Relaxed structures: CoNi

Films of CoNi were cut with (001), (010) or (100) faces. Each has the bulk's composition, and bare surfaces. Indices refer to the conventional cell of the ordered crystal (Pnma). On the hexagonal axes of the simpler crystal in which Co and Ni aren't told apart, (001) is of the type {11-20}, (010) is of the type {0001} and (100) is of the type {10-10}. The in-plane lattice was held at the bulk's, and all atoms relaxed.

The (001) surface of CoNi (Pnma), 9.9 Å film, spin-polarized, relaxed in r2SCAN:
16
Lattice="4.2147 0 0 0 4.0081 0 0 0 21.6639" pbc="T T F"
Ni 0.366 1.002 6.54
Co 1.75 3.006 6.523
Co 2.456 1.002 7.677
Ni 3.865 3.006 7.666
Co 0.305 1.002 8.96
Ni 1.787 3.006 8.958
Ni 2.43 1.002 10.204
Co 3.899 3.006 10.206
Ni 0.323 1.002 11.459
Co 1.792 3.006 11.458
Co 2.413 1.002 12.704
Ni 3.895 3.006 12.706
Co 0.349 1.002 13.987
Ni 1.757 3.006 13.998
Ni 2.474 1.002 15.123
Co 3.857 3.006 15.141

The (001) surface of CoNi (Pnma), 9.9 Å film, spin-polarized, relaxed in PBEsol:
16
Lattice="4.2309 0 0 0 3.9741 0 0 0 21.6639" pbc="T T F"
Ni 0.341 0.994 6.576
Co 1.764 2.981 6.614
Co 2.459 0.994 7.725
Ni 3.871 2.981 7.725
Co 0.337 0.994 8.963
Ni 1.781 2.981 8.995
Ni 2.466 0.994 10.217
Co 3.903 2.981 10.218
Ni 0.35 0.994 11.447
Co 1.788 2.981 11.446
Co 2.453 0.994 12.701
Ni 3.896 2.981 12.669
Co 0.344 0.994 13.939
Ni 1.756 2.981 13.939
Ni 2.457 0.994 15.088
Co 3.88 2.981 15.05

The (010) surface of CoNi (Pnma), 7.9 Å film, spin-polarized, relaxed in r2SCAN:
16
Lattice="5.0255 0 0 0 4.2147 0 0 0 18.9611" pbc="T T F"
Co 1.907 1.798 6.538
Ni 4.392 1.795 6.497
Co 0.605 3.906 6.538
Ni 3.146 3.902 6.497
Ni 1.889 0.297 8.474
Co 4.396 0.3 8.477
Ni 0.624 2.405 8.474
Co 3.142 2.407 8.477
Co 1.883 1.808 10.484
Ni 4.402 1.81 10.487
Co 0.63 3.915 10.484
Ni 3.137 3.917 10.487
Co 4.42 0.309 12.423
Co 3.118 2.416 12.423
Ni 1.879 0.313 12.464
Ni 0.634 2.42 12.464

The (010) surface of CoNi (Pnma), 7.9 Å film, spin-polarized, relaxed in PBEsol:
16
Lattice="4.9501 0 0 0 4.2309 0 0 0 18.9611" pbc="T T F"
Ni 4.329 1.772 6.514
Ni 3.097 3.888 6.514
Co 1.871 1.783 6.553
Co 0.604 3.899 6.553
Ni 1.865 0.341 8.488
Co 4.328 0.333 8.481
Co 3.097 2.449 8.481
Ni 0.61 2.456 8.488
Co 1.853 1.782 10.48
Ni 4.34 1.774 10.473
Co 0.622 3.897 10.48
Ni 3.085 3.89 10.473
Ni 1.853 0.343 12.447
Co 4.346 0.332 12.408
Co 3.079 2.447 12.408
Ni 0.622 2.459 12.447

The (100) surface of CoNi (Pnma), 8.5 Å film, spin-polarized, relaxed in r2SCAN:
16
Lattice="4.0081 0 0 0 5.0255 0 0 0 20.0214" pbc="T T F"
Co 3.006 0.644 6.636
Ni 3.006 3.161 6.605
Ni 1.002 1.868 7.134
Co 1.002 4.368 7.17
Co 3.006 1.895 8.66
Ni 3.006 4.394 8.652
Ni 1.002 0.631 9.254
Co 1.002 3.14 9.264
Co 3.006 0.628 10.757
Ni 3.006 3.144 10.767
Ni 1.002 1.881 11.37
Co 1.002 4.408 11.361
Co 3.006 1.856 12.852
Ni 3.006 4.381 12.887
Ni 1.002 0.648 13.416
Co 1.002 3.157 13.385

The (100) surface of CoNi (Pnma), 8.5 Å film, spin-polarized, relaxed in PBEsol:
16
Lattice="3.9741 0 0 0 4.9501 0 0 0 20.0214" pbc="T T F"
Co 2.981 0.618 6.618
Ni 2.981 3.104 6.583
Ni 0.994 1.86 7.132
Co 0.994 4.318 7.169
Co 2.981 1.863 8.629
Ni 2.981 4.326 8.638
Ni 0.994 0.616 9.268
Co 0.994 3.096 9.281
Co 2.981 0.621 10.74
Ni 2.981 3.091 10.753
Ni 0.994 1.851 11.384
Co 0.994 4.338 11.392
Co 2.981 1.843 12.853
Ni 2.981 4.335 12.889
Ni 0.994 0.629 13.439
Co 0.994 3.093 13.404
